Cubic Th4AsP3 from first principles

This crystal was modelled from ThSb (Pm-3m) by replacing Sb by P, then replacing 25% of the P by As in an ordered pattern.

Structure relaxed by r2SCAN in a DFT program. Relaxed separately: PBEsol and the machine-learned potential PET-MAD-S 1.6.

Computing times, on virtual CPUs of a shared Intel Xeon (Granite Rapids) server
Method | k-points | One run
r2SCAN | 7×7×7 | 56 s on 1 CPU
PBEsol | 7×7×7 | 28 s on 1 CPU
PET-MAD-S 1.6 | n/a | under 1 s on 1 CPU
One run is the wall time to compute the 8-atom cell from scratch, at fixed geometry with those k-points, plus any analysis of its bands, orbitals and charges, which differs between methods.

The formation energy's elemental references include orthorhombic P. The density of states is a broadened average over interpolated bands, and can be 20% or more from the value at the Fermi level itself.

Formation energy (eV/atom): r2SCAN gives −1.290, PBEsol gives −1.224, PET-MAD-S 1.6 gives −1.229
Volume per atom (Å³): r2SCAN gives 22.99, PBEsol gives 22.04, PET-MAD-S 1.6 gives 22.94
Bulk modulus (GPa): r2SCAN gives 107, PBEsol gives 113
Density of states within 0.4 eV of E_F (states/eV per atom): r2SCAN gives 0.67, PBEsol gives 0.68
Shear modulus (GPa): r2SCAN gives 39, PBEsol gives 50
Debye temperature from elasticity (K): r2SCAN gives 233, PBEsol gives 262

It has no band gap in r2SCAN, and the states at the Fermi level are mainly Th d.

At 0 K, PET-MAD-S 1.6 finds it unstable, with imaginary vibration at the zone centre (down to 40i cm⁻¹). Its r2SCAN energy of mixing from ThP and ThAs in the Pm-3m structure is +9 meV/atom.

data_Th4AsP3
_symmetry_space_group_name_H-M 'Im-3m'
_symmetry_Int_Tables_number 229
_cell_length_a 7.165
_cell_length_b 7.165
_cell_length_c 7.165
_cell_angle_alpha 90
_cell_angle_beta 90
_cell_angle_gamma 90
loop_
_atom_site_label
_atom_site_fract_x
_atom_site_fract_y
_atom_site_fract_z
As1 0 0 0
P1 0 0 0.5
Th1 0.25 0.25 0.25